Relaxed structures: In7PAs4Sb2

One point defect at a time was put into In7PAs4Sb2: In vacancy (site 1 of 7); In vacancy (site 7 of 7). The perfect cell has 42 atoms. Its lattice was held, and the atoms relaxed.

A neutral In vacancy (site 1 of 7) in In7PAs4Sb2 (R3m), 42-atom cell, spin-polarized, relaxed in r2SCAN:
41
Lattice="0.0001 -7.6009 0 -6.5826 -3.8004 0 -0.0001 2.5337 -25.1395" pbc="T T T"
As -4.389 -5.043 -25.062
As -6.45 -1.328 -25.08
As -2.327 -1.328 -25.08
In -6.571 -8.863 -22.439
In -4.389 -5.039 -22.414
In -2.206 -1.262 -22.439
P -4.389 -7.586 -21.623
P -2.19 -3.789 -21.625
P -0.005 0.011 -21.625
In -4.389 -7.588 -19.063
In -2.19 -3.792 -19.065
In -0.004 0.008 -19.065
As -2.195 -6.324 -18.18
As -4.389 -2.525 -18.188
As 0 -2.524 -18.18
In -6.581 -6.327 -15.535
In -2.196 -6.327 -15.535
In -4.388 -2.53 -15.542
As -6.582 -8.862 -14.662
As -4.388 -5.061 -14.652
As -2.195 -1.261 -14.662
In -6.582 -8.863 -12.026
In -4.388 -5.063 -12.012
In -2.194 -1.262 -12.026
Sb -4.388 -7.603 -10.876
Sb -2.19 -3.794 -10.877
Sb -0.004 0.007 -10.877
In -4.388 -7.611 -8.046
In -6.582 -3.8 -8.046
In -2.195 -3.8 -8.046
Sb -6.573 -6.332 -6.912
Sb -2.203 -6.332 -6.912
Sb -4.388 -2.548 -6.898
In -6.495 -6.29 -4.016
In -2.282 -6.29 -4.016
In -4.388 -2.643 -3.993
As -0.004 -5.071 -3.315
As -2.191 -1.271 -3.315
As -4.388 -5.082 -2.922
In -0.048 -5.083 -0.643
In -2.147 -1.282 -0.643

A neutral In vacancy (site 1 of 7) in In7PAs4Sb2 (R3m), 42-atom cell, spin-polarized, relaxed in PBEsol (doubtful):
41
Lattice="0.0003 -7.5681 0.0001 -6.5543 -3.7838 -0.0001 -0.0008 2.5231 -25.0125" pbc="T T T"
In -6.537 -8.837 -22.391
In -4.371 -5.02 -22.391
In -2.204 -1.269 -22.391
P -4.37 -7.551 -21.578
P -2.175 -3.786 -21.577
P -0.011 -0.002 -21.577
In -4.37 -7.557 -19.021
In -2.18 -3.784 -19.021
In -0.006 0 -19.021
As -2.186 -6.303 -18.121
As -4.37 -2.519 -18.137
As 0 -2.519 -18.121
In -6.552 -6.303 -15.476
In -2.187 -6.303 -15.475
In -4.37 -2.523 -15.488
As -6.553 -8.827 -14.596
As -4.37 -5.041 -14.583
As -2.187 -1.259 -14.596
In -6.553 -8.829 -11.962
In -2.186 -1.261 -11.962
In -4.37 -5.044 -11.944
Sb -4.369 -7.573 -10.793
Sb -2.178 -3.78 -10.794
Sb -0.007 0.004 -10.794
In -4.368 -7.577 -7.964
In -2.18 -3.786 -7.965
In -0.002 -0.002 -7.965
Sb -6.54 -6.303 -6.806
Sb -2.195 -6.304 -6.807
Sb -4.368 -2.542 -6.806
In -6.452 -6.252 -3.907
In -2.289 -6.252 -3.907
In -4.37 -2.646 -3.904
As -0.001 -5.05 -3.264
As -2.185 -1.265 -3.264
As -4.37 -5.052 -2.737
In -0.001 -5.047 -0.568
In -2.186 -1.262 -0.568
As -4.37 -7.334 -0.032
As -6.353 -3.901 -0.03
As -2.387 -3.901 -0.03

A neutral In vacancy (site 7 of 7) in In7PAs4Sb2 (R3m), 42-atom cell, spin-polarized, relaxed in r2SCAN:
41
Lattice="0.0001 -7.6009 0 -6.5826 -3.8004 0 -0.0001 2.5337 -25.1395" pbc="T T T"
As 0 -5.058 -25.031
As -2.195 -1.257 -25.031
As -4.389 -5.028 -24.572
In -6.455 -8.816 -22.39
In -2.322 -1.215 -22.39
P -4.388 -7.51 -21.671
P -1.926 -3.642 -21.558
P -0.269 0.159 -21.559
In -4.388 -7.637 -19.155
In -6.567 -3.842 -19.044
In -2.209 -3.842 -19.044
As -6.568 -6.378 -18.196
As -2.208 -6.378 -18.196
As -4.388 -2.559 -18.192
In -6.577 -6.363 -15.557
In -2.199 -6.363 -15.557
In -4.388 -2.561 -15.556
As -4.388 -5.094 -14.677
As -0.001 -5.097 -14.682
As -2.193 -1.296 -14.682
In -6.58 -8.888 -12.053
In -2.197 -1.287 -12.053
In -4.388 -5.093 -12.048
Sb -4.388 -7.627 -10.902
Sb -2.194 -3.824 -10.916
Sb 0 -0.024 -10.916
In -4.388 -7.611 -8.078
In -2.195 -3.814 -8.097
In 0 -0.014 -8.097
Sb -2.187 -6.346 -6.962
Sb -4.389 -2.554 -6.964
Sb -0.008 -2.546 -6.962
In -2.184 -6.336 -4.086
In -4.389 -2.533 -4.089
In -0.011 -2.536 -4.086
As -4.389 -5.083 -3.278
As -6.571 -8.864 -3.246
As -2.207 -1.264 -3.246
In -4.388 -5.16 -0.585
In -6.464 -8.786 -0.54
In -2.313 -8.786 -0.54

A neutral In vacancy (site 7 of 7) in In7PAs4Sb2 (R3m), 42-atom cell, spin-polarized, relaxed in PBEsol (doubtful):
41
Lattice="0.0003 -7.5681 0.0001 -6.5543 -3.7838 -0.0001 -0.0008 2.5231 -25.0125" pbc="T T T"
As -6.554 -8.826 -24.857
As -2.188 -1.258 -24.857
As -4.371 -5.037 -24.257
In -6.533 -8.821 -22.192
In -2.207 -1.254 -22.192
P -4.37 -7.527 -21.635
P -2.167 -3.782 -21.627
P -0.019 0.002 -21.628
In -4.369 -7.553 -19.105
In -6.535 -3.799 -19.099
In -2.203 -3.8 -19.098
As -2.181 -6.314 -18.174
As -4.369 -2.519 -18.176
As -0.003 -2.53 -18.174
In -2.181 -6.313 -15.538
In -4.37 -2.524 -15.54
In -0.003 -2.529 -15.538
As -6.552 -8.833 -14.638
As -4.369 -5.05 -14.647
As -2.186 -1.265 -14.637
In -6.548 -8.827 -12.011
In -4.37 -5.053 -12.02
In -2.191 -1.259 -12.011
Sb -6.553 -3.786 -10.86
Sb -2.186 -3.786 -10.86
Sb -4.37 -7.566 -10.834
In -4.37 -7.57 -8.008
In -2.186 -3.786 -8.043
In 0 -0.002 -8.043
Sb -2.174 -6.303 -6.884
Sb -4.37 -2.536 -6.883
Sb -0.011 -2.519 -6.884
In -2.174 -6.303 -4.007
In -4.37 -2.534 -4.007
In -0.012 -2.519 -4.007
As -6.534 -8.818 -3.162
As -4.37 -5.071 -3.168
As -2.206 -1.25 -3.161
In -6.441 -8.759 -0.456
In -2.299 -8.76 -0.455
In -4.37 -5.172 -0.463
